Relaxed structures: In2Cu

In In2Cu, every Cu atom was replaced by Ru, Rh or Pt. Each began in the structure of In2Cu, and the atoms and the lattice relaxed within its symmetry.

In2Cu (I4/mcm), relaxed in r2SCAN (VASP):
{"group": "I4/mcm", "cell": {"a": 6.613, "c": 5.377}, "sites": [["Cu", "4a", 0, 0, 0.25], ["In", "8h", 0.1634, 0.3366, 0.5]]}

In2Rh (I4/mcm), relaxed in PBEsol (Quantum ESPRESSO):
{"group": "I4/mcm", "cell": {"a": 6.356, "c": 5.773}, "sites": [["In", "8h", 0.1792, 0.3208, 0], ["Rh", "4a", 0, 0, 0.25]]}

In2Pt (I4/mcm), relaxed in PBEsol (Quantum ESPRESSO):
{"group": "I4/mcm", "cell": {"a": 6.597, "c": 5.511}, "sites": [["In", "8h", 0.1603, 0.3397, 0], ["Pt", "4a", 0, 0, 0.25]]}

In2Pt (I4/mcm), held on the lattice of In2Cu, relaxed in r2SCAN (VASP):
{"group": "I4/mcm", "cell": {"a": 6.614, "c": 5.377}, "sites": [["In", "8h", 0.1585, 0.3415, 0.5], ["Pt", "4a", 0, 0, 0.25]]}

In2Pt (I4/mcm), held on the lattice of In2Cu, relaxed in PBEsol (Quantum ESPRESSO):
{"group": "I4/mcm", "cell": {"a": 6.557, "c": 5.317}, "sites": [["In", "8h", 0.1582, 0.3418, 0.5], ["Pt", "4a", 0, 0, 0.25]]}
